Tetragonal Cs2PbBr2ClI from first principles

Cs2PbBr2ClI was built from Cs2PbBr3I (I4mm) by replacing 33.3% of the Br by Cl in an ordered pattern.

r2SCAN: meta-GGA DFT (our DFT code), gave the structure
HSE06: hybrid DFT (VASP), at the r2SCAN geometry
PBEsol: plane-wave DFT (our DFT code), relaxed for itself

Computing times, on virtual CPUs of a shared AMD EPYC server
Method | k-points | One run
r2SCAN (our DFT code) | 5×5×5 | 74 s on 1 CPU
PBEsol (our DFT code) | 5×5×5 | 34 s on 1 CPU
r2SCAN+rVV10 (VASP) | 5×5×5 | not given
TASK (VASP) | 5×5×5 | not given
HSE06 (VASP) | 3×3×3 | not given
One run is the wall time to compute the 7-atom cell from scratch, at fixed geometry with those k-points, plus any analysis of its bands, orbitals and charges, which differs between methods.

A machine-learned potential finds that this structure, once disturbed, distorts and gains at least 10 meV per atom. Spin-orbit coupling is left out of the properties listed below, though the crystal holds I and Pb. The formation energy's elemental references include the Br2 molecule and the I2 molecule.

The crystal is tetragonal (I4mm). Its primitive cell in POSCAR format:
Cs2PbBr2ClI
1.0
0 -5.9198 0
-5.9198 0 0
2.9599 -2.9599 -9.2202
Cl Br I Cs Pb
1 2 1 2 1
Direct
0.471 0.529 0.058
0.6297 0.8703 0.7406
0.1297 0.3703 0.7406
0.8008 0.1992 0.3983
0.0022 0.9978 0.9956
0.2794 0.7206 0.4412
0.6222 0.3778 0.7557

At 0 K, r2SCAN finds a vibration that is very soft or unstable.

Property | Method and value
Band gap (eV) | r2SCAN gives 2.58, HSE06 gives 2.87, PBEsol gives 2.03
Formation energy (eV/atom) | r2SCAN gives −1.721, PBEsol gives −1.529
Volume per atom (Å³) | r2SCAN gives 46.16, PBEsol gives 44.24
Harmonic-mean electron mass (m_e) | r2SCAN gives 0.287, PBEsol gives 0.257
Harmonic-mean hole mass (m_e) | r2SCAN gives 0.35, PBEsol gives 0.29

In r2SCAN the gap is direct; the valence edge is mainly Br p and Pb s; the conduction edge is mainly Pb p.